Relaxed structures: Nb2V3Fe

One point defect at a time was put into Nb2V3Fe: V vacancy; Fe-on-Nb antisite. The perfect cell has 36 atoms. Its lattice was held, and the atoms relaxed.

Nb2V3Fe (P63/mmc), relaxed in PBEsol:
{"group": "P6_3/mmc", "cell": {"a": 4.952, "c": 7.998}, "sites": [["Fe", "2a", 0, 0, 0], ["Nb", "4f", "1/3", "2/3", 0.0566], ["V", "6h", 0.1673, 0.3347, 0.75]]}

A neutral V vacancy in Nb2V3Fe (P63/mmc), 36-atom cell, relaxed in PBEsol:
{"group": "Amm2", "cell": {"a": 7.998, "b": 14.856, "c": 8.577}, "sites": [["Fe", "4c", 0.2514, 0, 0.3321], ["Fe", "8f", 0.2445, 0.1652, 0.8351], ["Nb", "4c", 0.188, 0, 0.6688], ["Nb", "4c", 0.3098, 0, 0.0045], ["Nb", "8f", 0.1962, 0.17, 0.1656], ["Nb", "8f", 0.3059, 0.1657, 0.4994], ["V", "2b", 0.5, 0, 0.5017], ["V", "4d", 0, 0.0801, 0.3994], ["V", "4d", 0, 0.081, 0.9303], ["V", "4d", 0, 0.1648, 0.664], ["V", "4d", 0, 0.2488, 0.4155], ["V", "4e", 0.5, 0.0827, 0.7512], ["V", "4e", 0.5, 0.0846, 0.2489], ["V", "4e", 0.5, 0.167, 0.0009], ["V", "4e", 0.5, 0.2486, 0.7505]]}

A neutral Fe-on-Nb antisite in Nb2V3Fe (P63/mmc), 36-atom cell, spin-polarized, relaxed in PBEsol:
{"group": "P31m", "cell": {"a": 8.577, "c": 7.998}, "sites": [["Fe", "1a", 0, 0, 0.9413], ["Fe", "3c", 0, 0.332, 0.0011], ["Fe", "3c", 0, 0.3342, 0.5015], ["Nb", "1a", 0, 0, 0.5555], ["Nb", "2b", "1/3", "2/3", 0.558], ["Nb", "2b", "1/3", "2/3", 0.9428], ["Nb", "3c", 0, 0.668, 0.4426], ["Nb", "3c", 0, 0.6714, 0.0545], ["V", "3c", 0, 0.1645, 0.2461], ["V", "3c", 0, 0.5024, 0.7502], ["V", "6d", 0.1648, 0.3301, 0.7521], ["V", "6d", 0.1663, 0.5013, 0.2502]]}
